Relaxed structures: BiSbSeTe2

In BiSbSeTe2, one Bi atom in 6 (next to 4 Se and 2 Te) was replaced by Sn or Pb. All runs used one cell of 30 atoms, in which the atoms and the lattice relaxed.

BiSbSeTe2 (P1), relaxed in PBE+D3(BJ):
30
Lattice="7.3287 -4.2401 0.0726 -2.3454 4.2338 9.9664 -7.333 -8.4875 -0.0625" pbc="T T T"
Te -0.032 -8.486 0.027
Te -0.031 -4.243 0.024
Te 7.299 -4.241 0.093
Bi -4.8 -8.49 1.776
Bi 2.53 -8.487 1.845
Bi 2.532 -4.245 1.842
Sb -1.259 -10.608 1.998
Sb -1.258 -6.365 1.995
Sb -1.257 -2.123 1.991
Te -6.107 -6.367 3.545
Te 1.223 -6.365 3.614
Te 1.224 -2.122 3.611
Te -2.447 -8.486 3.736
Te -2.446 -4.244 3.732
Te 4.884 -4.241 3.802
Te -7.308 -4.253 6.203
Te 0.022 -4.251 6.272
Te 0.023 -0.008 6.269
Se -3.496 -6.372 6.519
Se -3.494 -2.129 6.516
Se 3.836 -2.127 6.585
Sb -1.154 -6.371 8.017
Bi -4.803 -4.248 8
Sb -1.153 -2.128 8.014
Bi -4.801 -0.006 7.996
Sb -1.151 2.114 8.01
Bi 2.529 -0.003 8.066
Se -6.007 -6.373 9.842
Se -6.006 -2.131 9.838
Se 1.324 -2.128 9.907

Sn substituting for Bi (next to 4 Se and 2 Te) in BiSbSeTe2 (P1), 1 in 6, relaxed in PBE+D3(BJ):
30
Lattice="7.278 -4.2094 0.0678 -2.3295 4.2135 9.9372 -7.3112 -8.4758 -0.0564" pbc="T T T"
Te -0.058 -8.456 0.025
Te -0.032 -4.224 0.029
Te 7.207 -4.222 0.074
Bi -4.813 -8.475 1.716
Bi 2.509 -8.437 1.823
Bi 2.528 -4.2 1.859
Sb -1.26 -10.556 2.031
Sb -1.267 -6.345 2.004
Sb -1.265 -2.116 2.021
Te -6.071 -6.35 3.563
Te 1.216 -6.327 3.616
Te 1.215 -2.091 3.619
Te -2.469 -8.447 3.737
Te -2.456 -4.242 3.75
Te 4.867 -4.2 3.845
Te -7.298 -4.262 6.152
Te 0.003 -4.249 6.237
Te 0.065 -0.021 6.239
Se -3.516 -6.415 6.486
Se -3.483 -2.137 6.478
Se 3.782 -2.097 6.546
Sb -1.189 -6.37 7.977
Bi -4.79 -4.276 7.955
Sb -1.141 -2.122 7.981
Bi -4.775 -0.002 7.97
Sn 2.506 -0.016 8.037
Sb -1.153 2.096 7.966
Se -5.987 -6.359 9.826
Se -5.98 -2.145 9.809
Se 1.304 -2.119 9.89

Pb substituting for Bi (next to 4 Se and 2 Te) in BiSbSeTe2 (P1), 1 in 6, relaxed in PBE+D3(BJ):
30
Lattice="7.3216 -4.1983 0.0773 -2.3315 4.201 9.946 -7.3684 -8.4768 -0.0574" pbc="T T T"
Te -0.058 -8.45 0.045
Te -0.036 -4.241 0.019
Te -0.015 0 0.023
Bi -4.85 -8.452 1.771
Bi 2.509 -8.433 1.864
Bi 2.528 -4.189 1.852
Sb -1.291 -10.551 2.022
Sb -1.294 -6.34 2.026
Sb -1.28 -2.109 1.971
Te -6.146 -6.34 3.594
Te 1.207 -6.306 3.626
Te 1.2 -2.083 3.617
Te -2.461 -4.203 3.738
Te -2.491 -8.444 3.764
Te 4.865 -4.215 3.801
Te -7.326 -4.276 6.177
Te -0.015 -0.049 6.199
Te 0.037 -4.254 6.25
Se -3.461 -6.309 6.471
Se -3.508 -2.17 6.502
Se 3.859 -2.2 6.515
Sb -1.178 2.059 7.93
Sb -1.19 -6.353 7.987
Bi -4.81 -4.285 8.002
Sb -1.157 -2.133 7.964
Bi -4.792 -0.033 7.995
Pb 2.522 -0.012 8.027
Se -6.024 -6.336 9.898
Se 1.31 -2.161 9.942
Se -5.992 -2.145 9.858
